Relaxed structures: Li2NiCuO4

The crystal structure of Li2NiCuO4 was changed from I-4m2 to Imma or P2/m. The composition was held, and the atoms and the lattice relaxed within each structure's symmetry.

Li2NiCuO4 (Imma), spin-polarized, relaxed in PBEsol (VASP):
{"group": "Imma", "cell": {"a": 5.508, "b": 5.577, "c": 8.991}, "sites": [["Cu", "4d", 0.25, 0.25, 0.75], ["Li", "4a", 0, 0, 0], ["Li", "4c", 0.25, 0.25, 0.25], ["Ni", "4b", 0, 0, 0.5], ["O", "8h", 0, 0.0192, 0.7119], ["O", "8i", 0.233, 0.25, 0.4825]]}

Li2NiCuO4 (P2/m), relaxed in PBEsol (VASP):
{"group": "P2/m", "cell": {"a": 4.976, "b": 2.77, "c": 5.029, "beta": 100.95}, "sites": [["Cu", "1d", 0.5, 0, 0], ["Li", "1a", 0, 0, 0], ["Li", "1h", 0.5, 0.5, 0.5], ["Ni", "1f", 0, 0.5, 0.5], ["O", "2m", 0.1947, 0, 0.3685], ["O", "2n", 0.269, 0.5, 0.8359]]}
